Relaxed structures: Ru7B3

In Ru7B3, one Ru atom in 28 (site 1 of 3) was replaced by Cd or Pt. All runs used one cell of 40 atoms, in which the atoms and the lattice relaxed.

Ru7B3 (P63mc), relaxed in HSE06:
{"group": "P6_3mc", "cell": {"a": 7.427, "c": 4.668}, "sites": [["B", "6c", 0.1896, 0.3792, 0.7639], ["Ru", "2b", "1/3", "2/3", 0.9997], ["Ru", "6c", 0.0844, 0.5422, 0.5064], ["Ru", "6c", 0.1207, 0.2413, 0.1737]]}

Cd substituting for Ru (site 1 of 3) in Ru7B3 (P63mc), 1 in 28, relaxed in r2SCAN:
{"group": "P3m1", "cell": {"a": 7.512, "c": 9.389}, "sites": [["B", "3d", 0.1838, 0.3676, 0.8755], ["B", "3d", 0.1904, 0.3808, 0.3789], ["B", "3d", 0.3761, 0.1881, 0.1325], ["B", "3d", 0.3776, 0.1888, 0.6287], ["Cd", "1b", "1/3", "2/3", 0.0227], ["Ru", "1b", "1/3", "2/3", 0.5003], ["Ru", "1c", "2/3", "1/3", 0.2585], ["Ru", "1c", "2/3", "1/3", 0.7502], ["Ru", "3d", 0.0732, 0.5366, 0.255], ["Ru", "3d", 0.0851, 0.5426, 0.7536], ["Ru", "3d", 0.1193, 0.2385, 0.0855], ["Ru", "3d", 0.1226, 0.2452, 0.5881], ["Ru", "3d", 0.2436, 0.1218, 0.3397], ["Ru", "3d", 0.2463, 0.1231, 0.836], ["Ru", "3d", 0.5426, 0.0851, 0.5041], ["Ru", "3d", 0.5478, 0.0956, 0.9998]]}

Cd substituting for Ru (site 1 of 3) in Ru7B3 (P63mc), 1 in 28, relaxed in PBEsol:
{"group": "P3m1", "cell": {"a": 7.471, "c": 9.36}, "sites": [["B", "3d", 0.1842, 0.3685, 0.8763], ["B", "3d", 0.1904, 0.3807, 0.3792], ["B", "3d", 0.3768, 0.1884, 0.133], ["B", "3d", 0.3775, 0.1887, 0.6293], ["Cd", "1b", "1/3", "2/3", 0.0212], ["Ru", "1b", "1/3", "2/3", 0.501], ["Ru", "1c", "2/3", "1/3", 0.2585], ["Ru", "1c", "2/3", "1/3", 0.7505], ["Ru", "3d", 0.074, 0.537, 0.2538], ["Ru", "3d", 0.0853, 0.5426, 0.7518], ["Ru", "3d", 0.1194, 0.2389, 0.0866], ["Ru", "3d", 0.1229, 0.2457, 0.5889], ["Ru", "3d", 0.2442, 0.1221, 0.3406], ["Ru", "3d", 0.247, 0.1235, 0.8375], ["Ru", "3d", 0.543, 0.086, 0.5024], ["Ru", "3d", 0.5476, 0.0951, 0.9982]]}

Cd substituting for Ru (site 1 of 3) in Ru7B3 (P63mc), 1 in 28, relaxed in HSE06:
{"group": "P3m1", "cell": {"a": 7.481, "c": 9.312}, "sites": [["B", "3d", 0.184, 0.3681, 0.8748], ["B", "3d", 0.1902, 0.3804, 0.3787], ["B", "3d", 0.3758, 0.1879, 0.1312], ["B", "3d", 0.3777, 0.1888, 0.6275], ["Cd", "1b", "1/3", "2/3", 0.0227], ["Ru", "1b", "1/3", "2/3", 0.498], ["Ru", "1c", "2/3", "1/3", 0.2584], ["Ru", "1c", "2/3", "1/3", 0.7476], ["Ru", "3d", 0.0717, 0.5358, 0.2555], ["Ru", "3d", 0.0825, 0.5412, 0.7556], ["Ru", "3d", 0.1189, 0.2378, 0.0854], ["Ru", "3d", 0.1217, 0.2434, 0.5884], ["Ru", "3d", 0.2432, 0.1216, 0.3393], ["Ru", "3d", 0.2439, 0.1219, 0.835], ["Ru", "3d", 0.5409, 0.0817, 0.5058], ["Ru", "3d", 0.5477, 0.0953, 0.002]]}

Pt substituting for Ru (site 1 of 3) in Ru7B3 (P63mc), 1 in 28, relaxed in r2SCAN:
{"group": "P3m1", "cell": {"a": 7.476, "c": 9.404}, "sites": [["B", "3d", 0.1884, 0.3767, 0.8815], ["B", "3d", 0.1899, 0.3798, 0.3816], ["B", "3d", 0.3779, 0.1889, 0.1339], ["B", "3d", 0.3791, 0.1895, 0.6306], ["Pt", "1b", "1/3", "2/3", 0.0043], ["Ru", "1b", "1/3", "2/3", 0.5026], ["Ru", "1c", "2/3", "1/3", 0.2556], ["Ru", "1c", "2/3", "1/3", 0.7513], ["Ru", "3d", 0.083, 0.5415, 0.2522], ["Ru", "3d", 0.0839, 0.542, 0.7509], ["Ru", "3d", 0.1191, 0.2381, 0.0864], ["Ru", "3d", 0.1217, 0.2434, 0.5879], ["Ru", "3d", 0.2436, 0.1218, 0.3393], ["Ru", "3d", 0.2442, 0.1221, 0.837], ["Ru", "3d", 0.5421, 0.0841, 0.5016], ["Ru", "3d", 0.5467, 0.0935, 0.0006]]}

Pt substituting for Ru (site 1 of 3) in Ru7B3 (P63mc), 1 in 28, relaxed in PBEsol:
{"group": "P3m1", "cell": {"a": 7.438, "c": 9.377}, "sites": [["B", "3d", 0.1885, 0.3771, 0.8817], ["B", "3d", 0.19, 0.38, 0.3818], ["B", "3d", 0.3783, 0.1891, 0.1341], ["B", "3d", 0.379, 0.1895, 0.6311], ["Pt", "1b", "1/3", "2/3", 0.0048], ["Ru", "1b", "1/3", "2/3", 0.5033], ["Ru", "1c", "2/3", "1/3", 0.256], ["Ru", "1c", "2/3", "1/3", 0.752], ["Ru", "3d", 0.0832, 0.5416, 0.2508], ["Ru", "3d", 0.0843, 0.5422, 0.7492], ["Ru", "3d", 0.1195, 0.239, 0.0877], ["Ru", "3d", 0.122, 0.2439, 0.5887], ["Ru", "3d", 0.244, 0.122, 0.3401], ["Ru", "3d", 0.2447, 0.1224, 0.8383], ["Ru", "3d", 0.5425, 0.0851, 0.5], ["Ru", "3d", 0.5465, 0.093, 0.999]]}

Pt substituting for Ru (site 1 of 3) in Ru7B3 (P63mc), 1 in 28, relaxed in HSE06:
{"group": "P3m1", "cell": {"a": 7.453, "c": 9.313}, "sites": [["B", "3d", 0.188, 0.376, 0.8817], ["B", "3d", 0.1896, 0.3792, 0.3808], ["B", "3d", 0.3769, 0.1885, 0.1331], ["B", "3d", 0.3791, 0.1895, 0.6292], ["Pt", "1b", "1/3", "2/3", 0.002], ["Ru", "1b", "1/3", "2/3", 0.5004], ["Ru", "1c", "2/3", "1/3", 0.2537], ["Ru", "1c", "2/3", "1/3", 0.7491], ["Ru", "3d", 0.0821, 0.541, 0.2536], ["Ru", "3d", 0.0822, 0.5411, 0.7535], ["Ru", "3d", 0.1179, 0.2358, 0.0858], ["Ru", "3d", 0.1211, 0.2421, 0.5874], ["Ru", "3d", 0.2423, 0.1212, 0.8356], ["Ru", "3d", 0.243, 0.1215, 0.339], ["Ru", "3d", 0.5405, 0.0811, 0.5038], ["Ru", "3d", 0.5473, 0.0946, 0.0028]]}
